Relaxed structures: Na4AgCl5

In Na4AgCl5, one Cl atom in 15 (site 2 of 3) was replaced by Se or Te. All runs used one cell of 30 atoms, in which the atoms and the lattice relaxed.

Na4AgCl5 (C2/m), relaxed in HSE06 (VASP):
{"group": "C2/m", "cell": {"a": 6.923, "b": 3.996, "c": 16.367, "beta": 98.11}, "sites": [["Ag", "2a", 0, 0, 0], ["Cl", "2d", 0, 0.5, 0.5], ["Cl", "4i", 0.0999, 0, 0.2989], ["Cl", "4i", 0.1996, 0.5, 0.0983], ["Na", "4i", 0.1003, 0.5, 0.8017], ["Na", "4i", 0.1998, 0, 0.6005]]}

Na4AgCl5 (C2/m), relaxed in PBEsol (VASP):
{"group": "C2/m", "cell": {"a": 6.853, "b": 3.957, "c": 16.06, "beta": 98.17}, "sites": [["Ag", "2a", 0, 0, 0], ["Cl", "2d", 0, 0.5, 0.5], ["Cl", "4i", 0.0993, 0, 0.2967], ["Cl", "4i", 0.1984, 0.5, 0.0941], ["Na", "4i", 0.1011, 0.5, 0.805], ["Na", "4i", 0.2003, 0, 0.6017]]}

Na4AgCl5 (C2/m), relaxed in r2SCAN (VASP):
{"group": "C2/m", "cell": {"a": 6.849, "b": 3.951, "c": 16.186, "beta": 98.07}, "sites": [["Ag", "2a", 0, 0, 0], ["Cl", "2d", 0, 0.5, 0.5], ["Cl", "4i", 0.0992, 0, 0.2989], ["Cl", "4i", 0.1995, 0.5, 0.0988], ["Na", "4i", 0.1007, 0.5, 0.8016], ["Na", "4i", 0.2011, 0, 0.6007]]}

Se substituting for Cl (site 2 of 3) in Na4AgCl5 (C2/m), 1 in 15, spin-polarized, relaxed in HSE06 (VASP):
30
Lattice="0.0491 6.9065 -0.0205 6.0548 3.4958 -0.0411 -1.9346 -1.117 -16.4119" pbc="T T T"
Cl 0.139 0.081 -14.895
Cl 2.157 3.531 -14.908
Cl 4.186 7.009 -14.929
Na 0.212 4.665 -13.317
Na 4.195 4.758 -13.338
Na 2.051 1.184 -13.224
Cl 0.021 2.43 -11.525
Se 4.097 2.365 -11.548
Cl 2.164 5.709 -11.546
Na 0.083 0.048 -9.823
Na 1.973 3.474 -9.758
Na 4.045 6.878 -9.779
Cl 4.057 4.636 -8.17
Cl 2.002 1.156 -8.144
Cl 0.038 4.606 -8.149
Na 4.047 2.337 -6.551
Na 0.017 2.306 -6.505
Na 2.054 5.768 -6.526
Cl 0.009 0.005 -4.878
Cl 2.047 3.472 -4.902
Cl 4.079 6.944 -4.923
Na 2.036 1.175 -3.27
Na 0.051 4.616 -3.267
Na 4.072 4.643 -3.287
Cl 4.053 2.34 -1.672
Cl 2.064 5.782 -1.665
Cl 0.034 2.307 -1.644
Ag 2.063 3.491 -0.079
Ag 4.104 6.947 -0.099
Ag 0.02 0.011 -0.039

Se substituting for Cl (site 2 of 3) in Na4AgCl5 (C2/m), 1 in 15, spin-polarized, relaxed in PBEsol (VASP):
30
Lattice="0.0159 6.8402 -0.0068 5.9477 3.4339 -0.0135 -1.955 -1.1287 -16.148" pbc="T T T"
Cl 0.044 0.025 -14.72
Cl 2.016 3.444 -14.715
Cl 4.006 6.864 -14.721
Na 1.952 1.127 -13.076
Na 0.093 4.561 -13.1
Na 4.012 4.641 -13.106
Cl 0.009 2.314 -11.362
Se 3.982 2.299 -11.387
Cl 2.025 5.691 -11.369
Na 0.057 0.033 -9.64
Na 1.95 3.441 -9.623
Na 3.971 6.808 -9.63
Cl 1.975 1.14 -7.998
Cl 0.023 4.56 -8.005
Cl 3.977 4.58 -8.012
Na 0.008 2.283 -6.384
Na 3.972 2.293 -6.413
Na 1.997 5.705 -6.391
Cl 0.004 0.003 -4.764
Cl 1.997 3.427 -4.772
Cl 3.982 6.856 -4.779
Na 1.992 1.15 -3.161
Na 0.019 4.566 -3.161
Na 3.979 4.573 -3.168
Cl 3.973 2.294 -1.552
Cl 1.998 5.709 -1.552
Cl 0.011 2.282 -1.545
Ag 1.993 3.434 -0.062
Ag 3.986 6.849 -0.069
Ag 0.004 0.003 -0.028

Se substituting for Cl (site 2 of 3) in Na4AgCl5 (C2/m), 1 in 15, spin-polarized, relaxed in r2SCAN (VASP):
30
Lattice="0.0539 6.8303 -0.0211 5.996 3.4618 -0.0421 -1.9129 -1.1044 -16.2474" pbc="T T T"
Cl 2.129 3.484 -14.752
Cl 4.136 6.932 -14.774
Cl 0.132 0.076 -14.749
Na 0.2 4.618 -13.189
Na 4.153 4.694 -13.21
Na 2.026 1.17 -13.084
Se 4.059 2.343 -11.43
Cl 0.019 2.406 -11.41
Cl 2.148 5.644 -11.431
Na 0.094 0.054 -9.716
Na 1.964 3.44 -9.656
Na 4.015 6.811 -9.677
Cl 1.993 1.15 -8.056
Cl 0.046 4.561 -8.067
Cl 4.027 4.589 -8.088
Na 4.019 2.321 -6.481
Na 2.041 5.708 -6.464
Na 0.021 2.282 -6.443
Cl 2.033 3.437 -4.856
Cl 4.047 6.872 -4.877
Cl 0.015 0.009 -4.83
Na 4.039 4.598 -3.258
Na 2.022 1.168 -3.24
Na 0.059 4.567 -3.237
Cl 4.016 2.318 -1.666
Cl 2.05 5.721 -1.66
Cl 0.038 2.283 -1.639
Ag 2.037 3.455 -0.081
Ag 4.065 6.867 -0.102
Ag 0.015 0.009 -0.042

Te substituting for Cl (site 2 of 3) in Na4AgCl5 (C2/m), 1 in 15, spin-polarized, relaxed in HSE06 (VASP):
30
Lattice="0.0587 6.9474 -0.0204 6.1047 3.5245 -0.0407 -1.9515 -1.1267 -16.5296" pbc="T T T"
Cl 0.142 0.082 -15.063
Cl 2.192 3.562 -15.08
Cl 4.24 7.065 -15.1
Na 0.292 4.666 -13.483
Na 4.245 4.867 -13.503
Na 1.995 1.152 -13.385
Te 4.132 2.386 -11.631
Cl 0.011 2.472 -11.611
Cl 2.205 5.721 -11.632
Na 0.163 0.094 -9.828
Na 1.922 3.529 -9.764
Na 4.076 6.848 -9.784
Cl 4.089 4.667 -8.166
Cl 2.02 1.166 -8.146
Cl 0.04 4.631 -8.145
Na 4.077 2.354 -6.569
Na 0.016 2.318 -6.506
Na 2.074 5.802 -6.527
Cl 0.005 0.003 -4.892
Cl 2.064 3.491 -4.915
Cl 4.114 6.99 -4.935
Na 2.048 1.182 -3.288
Na 0.049 4.639 -3.286
Na 4.101 4.671 -3.306
Cl 0.031 2.317 -1.674
Cl 4.078 2.355 -1.696
Cl 2.08 5.816 -1.694
Ag 0.023 0.013 -0.073
Ag 2.085 3.518 -0.121
Ag 4.148 6.995 -0.141

Te substituting for Cl (site 2 of 3) in Na4AgCl5 (C2/m), 1 in 15, spin-polarized, relaxed in PBEsol (VASP):
30
Lattice="0.0145 6.8798 -0.0055 5.9798 3.4525 -0.0109 -1.9709 -1.1379 -16.2793" pbc="T T T"
Cl 0.025 0.014 -14.9
Cl 2.035 3.454 -14.899
Cl 4.024 6.915 -14.904
Na 1.884 1.088 -13.267
Na 0.163 4.541 -13.289
Na 4.028 4.75 -13.295
Cl 0.003 2.33 -11.454
Te 4.001 2.31 -11.472
Cl 2.034 5.718 -11.459
Na 0.131 0.076 -9.643
Na 1.883 3.505 -9.625
Na 3.991 6.758 -9.631
Cl 1.992 1.15 -8.001
Cl 0.012 4.589 -8.004
Cl 3.995 4.595 -8.01
Na 0.005 2.295 -6.384
Na 3.99 2.304 -6.422
Na 2.005 5.737 -6.389
Cl 0.001 0.001 -4.781
Cl 2.006 3.444 -4.787
Cl 4 6.894 -4.792
Na 2.001 1.155 -3.177
Na 0.016 4.591 -3.177
Na 3.999 4.598 -3.183
Cl 0.01 2.295 -1.578
Cl 3.992 2.305 -1.582
Cl 2.007 5.741 -1.583
Ag 0.004 0.002 -0.084
Ag 2.004 3.451 -0.102
Ag 4.005 6.889 -0.108

Te substituting for Cl (site 2 of 3) in Na4AgCl5 (C2/m), 1 in 15, spin-polarized, relaxed in r2SCAN (VASP):
30
Lattice="0.0601 6.8737 -0.0233 6.043 3.4889 -0.0466 -1.919 -1.108 -16.3561" pbc="T T T"
Cl 0.124 0.072 -14.918
Cl 2.163 3.514 -14.922
Cl 4.185 6.99 -14.945
Na 4.197 4.806 -13.371
Na 1.959 1.131 -13.265
Na 0.277 4.616 -13.347
Cl 0.011 2.448 -11.491
Te 4.084 2.358 -11.517
Cl 2.186 5.66 -11.514
Na 0.179 0.103 -9.737
Na 4.044 6.788 -9.673
Na 1.918 3.493 -9.65
Cl 2.012 1.162 -8.051
Cl 0.05 4.592 -8.057
Cl 4.062 4.621 -8.08
Na 4.041 2.333 -6.504
Na 2.064 5.749 -6.455
Na 0.028 2.298 -6.432
Cl 2.059 3.463 -4.866
Cl 4.088 6.926 -4.889
Cl 0.019 0.011 -4.838
Na 2.046 1.182 -3.253
Na 0.068 4.601 -3.256
Na 4.079 4.632 -3.279
Cl 0.049 2.304 -1.667
Cl 4.055 2.341 -1.692
Cl 2.08 5.764 -1.691
Ag 0.02 0.011 -0.083
Ag 2.061 3.484 -0.125
Ag 4.108 6.917 -0.149
